Relaxed structures: ZrAuGaSn

In ZrAuGaSn, one Ga atom in 8 was replaced by Al, Zn or Tl. All runs used one cell of 32 atoms, in which the atoms and the lattice relaxed.

ZrAuGaSn (Pmmm), relaxed in r2SCAN+D3(BJ):
{"group": "Pmmm", "cell": {"a": 4.031, "b": 4.215, "c": 4.459}, "sites": [["Au", "1g", 0, 0.5, 0.5], ["Ga", "1f", 0.5, 0.5, 0], ["Sn", "1d", 0.5, 0, 0.5], ["Zr", "1a", 0, 0, 0]]}

Al substituting for Ga in ZrAuGaSn (Pmmm), 1 in 8, relaxed in r2SCAN:
{"group": "Fmmm", "cell": {"a": 8.906, "b": 16.236, "c": 17.074}, "sites": [["Al", "4a", 0, 0, 0], ["Au", "16k", 0.25, 0.1256, 0.25], ["Au", "16o", 0.2301, 0.1222, 0], ["Ga", "4b", 0, 0, 0.5], ["Ga", "8c", 0, 0.25, 0.25], ["Ga", "8h", 0, 0.2485, 0.5], ["Ga", "8i", 0, 0, 0.2522], ["Sn", "16j", 0.25, 0.25, 0.124], ["Sn", "16n", 0.2484, 0, 0.1251], ["Zr", "16m", 0, 0.1245, 0.3776], ["Zr", "16m", 0, 0.1261, 0.1291]]}

Al substituting for Ga in ZrAuGaSn (Pmmm), 1 in 8, relaxed in PBEsol:
{"group": "Fmmm", "cell": {"a": 8.819, "b": 16.097, "c": 16.978}, "sites": [["Al", "4a", 0, 0, 0], ["Au", "16k", 0.25, 0.1256, 0.25], ["Au", "16o", 0.2356, 0.1224, 0], ["Ga", "4b", 0, 0, 0.5], ["Ga", "8c", 0, 0.25, 0.25], ["Ga", "8h", 0, 0.2488, 0.5], ["Ga", "8i", 0, 0, 0.2517], ["Sn", "16j", 0.25, 0.25, 0.1241], ["Sn", "16n", 0.2486, 0, 0.1253], ["Zr", "16m", 0, 0.1246, 0.3769], ["Zr", "16m", 0, 0.1262, 0.1282]]}

Al substituting for Ga in ZrAuGaSn (Pmmm), 1 in 8, relaxed in r2SCAN+D3(BJ):
{"group": "Fmmm", "cell": {"a": 8.847, "b": 16.143, "c": 16.979}, "sites": [["Al", "4a", 0, 0, 0], ["Au", "16k", 0.25, 0.1255, 0.25], ["Au", "16o", 0.2326, 0.1223, 0], ["Ga", "4b", 0, 0, 0.5], ["Ga", "8c", 0, 0.25, 0.25], ["Ga", "8h", 0, 0.2487, 0.5], ["Ga", "8i", 0, 0, 0.2521], ["Sn", "16j", 0.25, 0.25, 0.124], ["Sn", "16n", 0.2484, 0, 0.1251], ["Zr", "16m", 0, 0.1246, 0.3774], ["Zr", "16m", 0, 0.1262, 0.1287]]}

Zn substituting for Ga in ZrAuGaSn (Pmmm), 1 in 8, relaxed in r2SCAN:
{"group": "Fmmm", "cell": {"a": 8.862, "b": 16.272, "c": 17.085}, "sites": [["Au", "16k", 0.25, 0.1238, 0.25], ["Au", "16o", 0.2307, 0.1246, 0.5], ["Ga", "4a", 0, 0, 0], ["Ga", "8c", 0, 0.25, 0.25], ["Ga", "8h", 0, 0.249, 0], ["Ga", "8i", 0, 0, 0.2475], ["Sn", "16j", 0.25, 0.25, 0.1246], ["Sn", "16n", 0.2466, 0, 0.3772], ["Zn", "4b", 0, 0, 0.5], ["Zr", "16m", 0, 0.1245, 0.1225], ["Zr", "16m", 0, 0.1268, 0.3705]]}

Zn substituting for Ga in ZrAuGaSn (Pmmm), 1 in 8, relaxed in PBEsol:
{"group": "Fmmm", "cell": {"a": 8.771, "b": 16.129, "c": 16.995}, "sites": [["Au", "16k", 0.25, 0.1238, 0.25], ["Au", "16o", 0.236, 0.1247, 0], ["Ga", "4b", 0, 0, 0.5], ["Ga", "8c", 0, 0.25, 0.25], ["Ga", "8h", 0, 0.2491, 0.5], ["Ga", "8i", 0, 0, 0.2518], ["Sn", "16j", 0.25, 0.25, 0.1248], ["Sn", "16n", 0.2465, 0, 0.123], ["Zn", "4a", 0, 0, 0], ["Zr", "16m", 0, 0.1245, 0.3767], ["Zr", "16m", 0, 0.1269, 0.1284]]}

Zn substituting for Ga in ZrAuGaSn (Pmmm), 1 in 8, relaxed in r2SCAN+D3(BJ):
{"group": "Fmmm", "cell": {"a": 8.801, "b": 16.178, "c": 16.993}, "sites": [["Au", "16k", 0.25, 0.1238, 0.25], ["Au", "16o", 0.2332, 0.1246, 0], ["Ga", "4b", 0, 0, 0.5], ["Ga", "8c", 0, 0.25, 0.25], ["Ga", "8h", 0, 0.2492, 0.5], ["Ga", "8i", 0, 0, 0.2523], ["Sn", "16j", 0.25, 0.25, 0.1246], ["Sn", "16n", 0.2466, 0, 0.1229], ["Zn", "4a", 0, 0, 0], ["Zr", "16m", 0, 0.1245, 0.3773], ["Zr", "16m", 0, 0.1268, 0.1291]]}

Tl substituting for Ga in ZrAuGaSn (Pmmm), 1 in 8, relaxed in r2SCAN:
{"group": "Fmmm", "cell": {"a": 8.959, "b": 16.281, "c": 17.174}, "sites": [["Au", "16k", 0.25, 0.1252, 0.25], ["Au", "16o", 0.2378, 0.1276, 0.5], ["Ga", "4b", 0, 0, 0.5], ["Ga", "8c", 0, 0.25, 0.25], ["Ga", "8h", 0, 0.2471, 0], ["Ga", "8i", 0, 0, 0.2493], ["Sn", "16j", 0.25, 0.25, 0.1252], ["Sn", "16n", 0.2477, 0, 0.3724], ["Tl", "4a", 0, 0, 0], ["Zr", "16m", 0, 0.1251, 0.3739], ["Zr", "16m", 0, 0.1276, 0.1284]]}

Tl substituting for Ga in ZrAuGaSn (Pmmm), 1 in 8, relaxed in PBEsol:
{"group": "Fmmm", "cell": {"a": 8.872, "b": 16.141, "c": 17.066}, "sites": [["Au", "16k", 0.25, 0.1252, 0.25], ["Au", "16o", 0.24, 0.1276, 0.5], ["Ga", "4b", 0, 0, 0.5], ["Ga", "8c", 0, 0.25, 0.25], ["Ga", "8h", 0, 0.2476, 0], ["Ga", "8i", 0, 0, 0.2494], ["Sn", "16j", 0.25, 0.25, 0.1252], ["Sn", "16n", 0.2478, 0, 0.3726], ["Tl", "4a", 0, 0, 0], ["Zr", "16m", 0, 0.1252, 0.3741], ["Zr", "16m", 0, 0.1275, 0.1282]]}

Tl substituting for Ga in ZrAuGaSn (Pmmm), 1 in 8, relaxed in r2SCAN+D3(BJ):
{"group": "Fmmm", "cell": {"a": 8.903, "b": 16.186, "c": 17.075}, "sites": [["Au", "16k", 0.25, 0.1252, 0.25], ["Au", "16o", 0.2392, 0.1276, 0.5], ["Ga", "4b", 0, 0, 0.5], ["Ga", "8c", 0, 0.25, 0.25], ["Ga", "8h", 0, 0.2473, 0], ["Ga", "8i", 0, 0, 0.2493], ["Sn", "16j", 0.25, 0.25, 0.1252], ["Sn", "16n", 0.2476, 0, 0.3724], ["Tl", "4a", 0, 0, 0], ["Zr", "16m", 0, 0.1252, 0.374], ["Zr", "16m", 0, 0.1276, 0.1283]]}
